Crystal record: EuGa2S2Se2 (Pm)

The starting structure is that of EuGa2S4 (Cccm), with half of the S replaced by Se in one ordered arrangement.

VASP relaxed the cell in PBE, with PBE PAW potentials (S, Ga_d, Se, Eu), a 500 eV cutoff, Gaussian smearing of 0.02 eV. A copy was also relaxed with the machine-learned potential PET-OMat-S.

Computing times, on virtual CPUs of a shared server
Method | k-points | One run
PBE (VASP) | 5×3×5 | 13 min on 16 CPUs
PET-OMat-S | n/a | under 1 s on 1 CPU
One run is the wall time to compute the 14-atom cell from scratch, at fixed geometry with those k-points, plus any analysis of its bands, orbitals and charges, which differs between methods.

The formation energy's elemental references include the S8 molecule. PBE: Without U the 4f levels lie too near the Fermi level. The spins were started parallel, and another order may lie lower.

Monoclinic, Pm (No. 6), with a = 6.117 Å, b = 10.697 Å, c = 6.207 Å, β = 119.4°
S 1b (0.636, 1/2, 0.808), 1a (0.200, 0, 0.369), 2c (0.995, 0.3365, 0.490)
Ga 1b (0.763, 1/2, 0.228), 1b (0.225, 1/2, 0.747), 1a (0.778, 0, 0.244), 1a (0.247, 0, 0.768)
Se 1b (0.336, 1/2, 0.181), 1a (0.810, 0, 0.658), 2c (0.510, 0.1755, 0.006)
Eu 2c (0.497, 0.2533, 0.502)

Eu has 4 S at 3.12 to 3.21 and 4 Se at 3.16 to 3.23 Å.

At 0 K, PET-OMat-S finds no imaginary vibration in a supercell of 56 atoms.

Property | PBE | PET-OMat-S
Formation energy (eV/atom) | −1.068 | −1.073
Spin moment per atom (μB) | 1.00 | n/a
Volume per atom (Å³) | 25.28 | 25.44
Bulk modulus (GPa) | n/a | 32

It has no band gap in PBE.